Relaxed structures: Ag3Sb

Biaxial strain was applied to Ag3Sb in the (100) plane. Positive strain is tensile. The atoms and the rest of the lattice relaxed, so that the only stress is the imposed one.

Ag3Sb (Pmm2), relaxed in PBE (Quantum ESPRESSO):
{"group": "Pmm2", "cell": {"a": 3.211, "b": 4.788, "c": 5.234}, "sites": [["Ag", "1b", 0, 0.5, 0.3498], ["Ag", "1c", 0.5, 0, 0.4985], ["Ag", "1d", 0.5, 0.5, 0.8265], ["Sb", "1a", 0, 0, 0.0052]]}

Ag3Sb (Pmm2), -2% biaxial strain in the (100) plane, relaxed in r2SCAN (VASP):
{"group": "Pmm2", "cell": {"a": 3.298, "b": 4.617, "c": 5.136}, "sites": [["Ag", "1b", 0, 0.5, 0.3557], ["Ag", "1c", 0.5, 0, 0.4934], ["Ag", "1d", 0.5, 0.5, 0.828], ["Sb", "1a", 0, 0, 0.0029]]}

Ag3Sb (Pmm2), -2% biaxial strain in the (100) plane, relaxed in PBE (Quantum ESPRESSO):
{"group": "Pmm2", "cell": {"a": 3.32, "b": 4.692, "c": 5.129}, "sites": [["Ag", "1b", 0, 0.5, 0.355], ["Ag", "1c", 0.5, 0, 0.4928], ["Ag", "1d", 0.5, 0.5, 0.8342], ["Sb", "1a", 0, 0, 0.9981]]}

Ag3Sb (Pmm2), -1% biaxial strain in the (100) plane, relaxed in r2SCAN (VASP):
{"group": "Pmm2", "cell": {"a": 3.235, "b": 4.664, "c": 5.188}, "sites": [["Ag", "1b", 0, 0.5, 0.3534], ["Ag", "1c", 0.5, 0, 0.4964], ["Ag", "1d", 0.5, 0.5, 0.8237], ["Sb", "1a", 0, 0, 0.0065]]}

Ag3Sb (Pmm2), -1% biaxial strain in the (100) plane, relaxed in PBE (Quantum ESPRESSO):
{"group": "Pmm2", "cell": {"a": 3.254, "b": 4.74, "c": 5.181}, "sites": [["Ag", "1b", 0, 0.5, 0.3516], ["Ag", "1c", 0.5, 0, 0.4964], ["Ag", "1d", 0.5, 0.5, 0.8298], ["Sb", "1a", 0, 0, 0.0022]]}

Ag3Sb (Pmm2), +1% biaxial strain in the (100) plane, relaxed in r2SCAN (VASP):
{"group": "Pmm2", "cell": {"a": 3.152, "b": 4.759, "c": 5.293}, "sites": [["Ag", "1b", 0, 0.5, 0.3503], ["Ag", "1c", 0.5, 0, 0.5007], ["Ag", "1d", 0.5, 0.5, 0.8177], ["Sb", "1a", 0, 0, 0.0113]]}

Ag3Sb (Pmm2), +1% biaxial strain in the (100) plane, relaxed in PBE (Quantum ESPRESSO):
{"group": "Pmm2", "cell": {"a": 3.175, "b": 4.836, "c": 5.286}, "sites": [["Ag", "1b", 0, 0.5, 0.3485], ["Ag", "1c", 0.5, 0, 0.5002], ["Ag", "1d", 0.5, 0.5, 0.8234], ["Sb", "1a", 0, 0, 0.0078]]}

Ag3Sb (Pmm2), +2% biaxial strain in the (100) plane, relaxed in r2SCAN (VASP):
{"group": "Pmm2", "cell": {"a": 3.121, "b": 4.806, "c": 5.345}, "sites": [["Ag", "1b", 0, 0.5, 0.3493], ["Ag", "1c", 0.5, 0, 0.5023], ["Ag", "1d", 0.5, 0.5, 0.8146], ["Sb", "1a", 0, 0, 0.0137]]}

Ag3Sb (Pmm2), +2% biaxial strain in the (100) plane, relaxed in PBE (Quantum ESPRESSO):
{"group": "Pmm2", "cell": {"a": 3.142, "b": 4.884, "c": 5.338}, "sites": [["Ag", "1b", 0, 0.5, 0.3472], ["Ag", "1c", 0.5, 0, 0.502], ["Ag", "1d", 0.5, 0.5, 0.8201], ["Sb", "1a", 0, 0, 0.0107]]}

Ag3Sb (Pmm2), +2% biaxial strain in the (100) plane, other dimensions held, relaxed in r2SCAN (VASP):
{"group": "Pmm2", "cell": {"a": 3.189, "b": 4.806, "c": 5.345}, "sites": [["Ag", "1b", 0, 0.5, 0.3521], ["Ag", "1c", 0.5, 0, 0.5001], ["Ag", "1d", 0.5, 0.5, 0.8153], ["Sb", "1a", 0, 0, 0.0126]]}

Ag3Sb (Pmm2), +2% biaxial strain in the (100) plane, other dimensions held, relaxed in PBE (Quantum ESPRESSO):
{"group": "Pmm2", "cell": {"a": 3.211, "b": 4.884, "c": 5.338}, "sites": [["Ag", "1b", 0, 0.5, 0.3495], ["Ag", "1c", 0.5, 0, 0.5001], ["Ag", "1d", 0.5, 0.5, 0.8213], ["Sb", "1a", 0, 0, 0.0091]]}
